Crystal record: TaMoCo4Ni2 (Amm2)

The starting structure is that of TaMoCo6 (P-6m2), with 1/3 of the Co replaced by Ni in one ordered arrangement.

VASP relaxed the cell in LDA, with PBE PAW potentials (Co, Ni, Mo_sv, Ta_pv), a 450 eV cutoff, Gaussian smearing of 0.1 eV. A copy was also relaxed with the machine-learned potential PET-OMat-S.

Computing times, on virtual CPUs of a shared server
Method | k-points | One run
LDA (VASP) | 10×9×9 | 3.1 min on 8 CPUs
PET-OMat-S | n/a | under 1 s on 1 CPU
One run is the wall time to compute the 8-atom cell from scratch, at fixed geometry with those k-points, plus any analysis of its bands, orbitals and charges, which differs between methods.

The density of states is a broadened average over interpolated bands, and can be 20% or more from the value at the Fermi level itself. The spins were started parallel, and another order may lie lower.

Orthorhombic, Amm2 (No. 38), with a = 4.050 Å, b = 5.093 Å, c = 8.632 Å
Co 4d (0, 0.235, 0.081), 4e (1/2, 0.258, 0.417)
Ni 2a (0, 0, 0.840), 2b (1/2, 0, 0.163)
Mo 2a (0, 0, 0.341)
Ta 2b (1/2, 0, 0.660)

Property | LDA | PET-OMat-S
Formation energy (eV/atom) | −0.260 | −0.172
Spin moment per atom (μB) | 0.07 | n/a
Volume per atom (Å³) | 11.13 | 11.83
Bulk modulus (GPa) | n/a | 228
Density of states at E_F (states/eV per atom) | 0.87 | n/a

It has no band gap in LDA, and the states at the Fermi level are mainly Co d and Ni d. The force field EAM disagrees on the bulk modulus, giving 146 GPa.

At 0 K, PET-OMat-S finds no imaginary vibration in a supercell of 64 atoms.